Crystal record: IrCo2CuGa4 (R-3m)

This crystal was built from IrCo2NiGa4 (R-3m) by replacing Ni by Cu.

The DFT code relaxed the cell in r2SCAN, with the DFT code's soft PAW datasets, plane waves to 500 eV, Gaussian smearing of 0.1 eV. A copy was also relaxed with the hybrid HSE06, PBEsol and the machine-learned potential MACE-MPA-0.

Computing times, on virtual CPUs of a shared AMD EPYC server
Method | k-points | One run
r2SCAN | 10×10×10 | 72 s on 1 CPU
PBEsol | 10×10×10 | 53 s on 1 CPU
r2SCAN (second run) | 10×10×10 | 38 s on 1 CPU
HSE06 | 8×8×8 | 39 s on 8 CPUs
HSE12s | 8×8×8 | 56 s on 8 CPUs
MACE-MPA-0 | n/a | under 1 s on 1 CPU
PBEsol+DMFT (w2dynamics) | 10×10×10 | not given
One run is the wall time to compute the 8-atom cell from scratch, at fixed geometry with those k-points, plus any analysis of its bands, orbitals and charges, which differs between methods. DMFT's k-points and times are for primitive cells, which can have fewer atoms, and one run covers its bands and all the iterations of its loop.

The properties listed below are for a state with no moment on Co. HSE06 tends to make a metal's bands too wide and its moments too large, so a GGA is often nearer to measurement. The density of states is a broadened average over interpolated bands, and can be 20% or more from the value at the Fermi level itself. A review of the runs doubts the formation energy and density of states from r2SCAN and r2SCAN (second run), as a missing or small moment may come from starting with too little spin, or none.

The crystal is trigonal (R-3m). Its primitive cell in extended XYZ format, in Å:
8
Lattice="4.1404 0 0 -2.0702 -3.5857 0 0 2.3904 -6.757" pbc="T T T"
Co 2.07 -1.195 -1.708
Co 0 0 -5.049
Cu 0 0 0
Ga 2.07 -1.195 -4.262
Ga 0 0 -2.495
Ga 2.07 1.195 -5.957
Ga 0 -2.39 -0.8
Ir 2.07 1.195 -3.378

Property | Method and value
Formation energy (eV/atom) | r2SCAN gives −0.168, HSE06 gives −0.131, PBEsol gives −0.254, MACE-MPA-0 gives −0.232
Volume per atom (Å³) | r2SCAN gives 12.54, HSE06 gives 12.55, PBEsol gives 12.47, MACE-MPA-0 gives 12.98
Bulk modulus (GPa) | PBEsol gives 189, MACE-MPA-0 gives 166
Density of states at E_F (states/eV per atom) | r2SCAN gives 0.52, HSE06 gives 0.38, PBEsol gives 0.52
Shear modulus (GPa) | PBEsol gives 31, MACE-MPA-0 gives 31
Debye temperature from elasticity (K) | PBEsol gives 246, MACE-MPA-0 gives 248
Highest phonon at Γ (cm⁻¹) | PBEsol gives 223, MACE-MPA-0 gives 205

It has no band gap in r2SCAN, and the states at the Fermi level are mainly Co d. It has none in HSE06 or HSE12s either. Dynamical mean-field theory (PBEsol+DMFT in w2dynamics; U = 7.3 eV and J = 0.88 eV on Co d) describes the paramagnet at 600 K. Such results depend on U and J. The paramagnet is a Fermi liquid. It has a mass enhancement of 1.4 and no large unscreened d moment.

At 0 K, r2SCAN finds almost no stiffness against one strain, though PBEsol finds no imaginary vibration at the zone centre.